Relaxed structures: NbW3S7Se

A uniaxial stress strained NbW3S7Se along [11-20]. Positive strain is tensile. The atoms and the rest of the lattice relaxed, so that the only stress is the imposed one.

NbW3S7Se (P3m1), -0.8% uniaxial strain along [11-20], relaxed in r2SCAN+D3(BJ) (VASP):
{"group": "Cm", "cell": {"a": 5.595, "b": 3.197, "c": 24.808, "beta": 90.0}, "sites": [["Nb", "2a", 0.0001, 0, 0.3736], ["S", "2a", 0.0007, 0, 0.5585], ["S", "2a", 0.0008, 0, 0.0637], ["S", "2a", 0.0008, 0, 0.1882], ["S", "2a", 0.3325, 0, 0.8156], ["S", "2a", 0.3325, 0, 0.9402], ["S", "2a", 0.3325, 0, 0.3094], ["S", "2a", 0.3326, 0, 0.4376], ["Se", "2a", 0.0007, 0, 0.6891], ["W", "2a", 0.3334, 0, 0.6202], ["W", "2a", 0.3336, 0, 0.1259], ["W", "2a", 0.4997, 0.5, 0.8779]]}

NbW3S7Se (P3m1), -0.8% uniaxial strain along [11-20], relaxed in rev-vdW-DF2 (Quantum ESPRESSO):
{"group": "Cm", "cell": {"a": 5.595, "b": 3.199, "c": 24.834, "beta": 90.0}, "sites": [["Nb", "2a", 0.0002, 0, 0.3735], ["S", "2a", 0.0007, 0, 0.5576], ["S", "2a", 0.0007, 0, 0.0632], ["S", "2a", 0.0007, 0, 0.189], ["S", "2a", 0.3326, 0, 0.8152], ["S", "2a", 0.3326, 0, 0.941], ["S", "2a", 0.3327, 0, 0.3087], ["S", "2a", 0.3327, 0, 0.4381], ["Se", "2a", 0.0006, 0, 0.6895], ["W", "2a", 0.3333, 0, 0.6199], ["W", "2a", 0.3335, 0, 0.1261], ["W", "2a", 0.4998, 0.5, 0.8781]]}

NbW3S7Se (P3m1), +0.8% uniaxial strain along [11-20], relaxed in r2SCAN+D3(BJ) (VASP):
{"group": "Cm", "cell": {"a": 5.572, "b": 3.249, "c": 24.757, "beta": 90.0}, "sites": [["Nb", "2a", 0.4999, 0.5, 0.3736], ["S", "2a", 0.0009, 0, 0.5588], ["S", "2a", 0.001, 0, 0.0637], ["S", "2a", 0.0011, 0, 0.188], ["S", "2a", 0.1656, 0.5, 0.8157], ["S", "2a", 0.1656, 0.5, 0.9401], ["S", "2a", 0.1657, 0.5, 0.3096], ["S", "2a", 0.1657, 0.5, 0.4374], ["Se", "2a", 0.0009, 0, 0.689], ["W", "2a", 0.1669, 0.5, 0.6203], ["W", "2a", 0.1672, 0.5, 0.1259], ["W", "2a", 0.4995, 0.5, 0.8779]]}

NbW3S7Se (P3m1), +0.8% uniaxial strain along [11-20], relaxed in rev-vdW-DF2 (Quantum ESPRESSO):
{"group": "Cm", "cell": {"a": 5.573, "b": 3.251, "c": 24.76, "beta": 90.0}, "sites": [["Nb", "2a", 0.0002, 0, 0.3735], ["S", "2a", 0.0007, 0, 0.5578], ["S", "2a", 0.0008, 0, 0.0633], ["S", "2a", 0.0008, 0, 0.1889], ["S", "2a", 0.1658, 0.5, 0.8152], ["S", "2a", 0.1659, 0.5, 0.9409], ["S", "2a", 0.1659, 0.5, 0.3089], ["S", "2a", 0.166, 0.5, 0.438], ["Se", "2a", 0.0007, 0, 0.6895], ["W", "2a", 0.1667, 0.5, 0.62], ["W", "2a", 0.1668, 0.5, 0.1261], ["W", "2a", 0.4998, 0.5, 0.878]]}

NbW3S7Se (P3m1), +1.6% uniaxial strain along [11-20], relaxed in r2SCAN+D3(BJ) (VASP):
{"group": "Cm", "cell": {"a": 5.56, "b": 3.275, "c": 24.732, "beta": 90.0}, "sites": [["Nb", "2a", 0.0002, 0, 0.3735], ["S", "2a", 0.0017, 0, 0.5588], ["S", "2a", 0.002, 0, 0.0638], ["S", "2a", 0.002, 0, 0.1879], ["S", "2a", 0.1644, 0.5, 0.8158], ["S", "2a", 0.1644, 0.5, 0.9401], ["S", "2a", 0.165, 0.5, 0.3096], ["S", "2a", 0.165, 0.5, 0.4374], ["Se", "2a", 0.0017, 0, 0.6889], ["W", "2a", 0.1671, 0.5, 0.6203], ["W", "2a", 0.1676, 0.5, 0.1259], ["W", "2a", 0.4988, 0.5, 0.8779]]}

NbW3S7Se (P3m1), +1.6% uniaxial strain along [11-20], relaxed in rev-vdW-DF2 (Quantum ESPRESSO):
{"group": "Cm", "cell": {"a": 5.561, "b": 3.277, "c": 24.738, "beta": 90.01}, "sites": [["Nb", "2a", 0.0001, 0, 0.3735], ["S", "2a", 0.002, 0, 0.5579], ["S", "2a", 0.0022, 0, 0.0634], ["S", "2a", 0.0023, 0, 0.1888], ["S", "2a", 0.164, 0.5, 0.8152], ["S", "2a", 0.164, 0.5, 0.9408], ["S", "2a", 0.165, 0.5, 0.3089], ["S", "2a", 0.165, 0.5, 0.438], ["Se", "2a", 0.0019, 0, 0.6894], ["W", "2a", 0.1672, 0.5, 0.62], ["W", "2a", 0.1677, 0.5, 0.1261], ["W", "2a", 0.4985, 0.5, 0.878]]}

NbW3S7Se (P3m1), +1.6% uniaxial strain along [11-20], other dimensions held, relaxed in r2SCAN+D3(BJ) (VASP):
{"group": "Cm", "cell": {"a": 5.582, "b": 3.275, "c": 24.782, "beta": 90.0}, "sites": [["Nb", "2a", 0.0002, 0, 0.3735], ["S", "2a", 0.0014, 0, 0.559], ["S", "2a", 0.0016, 0, 0.1878], ["S", "2a", 0.0016, 0, 0.064], ["S", "2a", 0.1649, 0.5, 0.816], ["S", "2a", 0.1649, 0.5, 0.9399], ["S", "2a", 0.1654, 0.5, 0.4371], ["S", "2a", 0.1654, 0.5, 0.3098], ["Se", "2a", 0.0013, 0, 0.6887], ["W", "2a", 0.167, 0.5, 0.6203], ["W", "2a", 0.1674, 0.5, 0.1259], ["W", "2a", 0.4991, 0.5, 0.8779]]}

NbW3S7Se (P3m1), +1.6% uniaxial strain along [11-20], other dimensions held, relaxed in rev-vdW-DF2 (Quantum ESPRESSO):
{"group": "Cm", "cell": {"a": 5.586, "b": 3.277, "c": 24.805, "beta": 90.0}, "sites": [["Nb", "2a", 0.0001, 0, 0.3735], ["S", "2a", 0.0015, 0, 0.5581], ["S", "2a", 0.0016, 0, 0.1886], ["S", "2a", 0.0016, 0, 0.0636], ["S", "2a", 0.1648, 0.5, 0.8155], ["S", "2a", 0.1648, 0.5, 0.9405], ["S", "2a", 0.1653, 0.5, 0.4377], ["S", "2a", 0.1653, 0.5, 0.3092], ["Se", "2a", 0.0014, 0, 0.6891], ["W", "2a", 0.1671, 0.5, 0.62], ["W", "2a", 0.1674, 0.5, 0.1261], ["W", "2a", 0.4991, 0.5, 0.878]]}
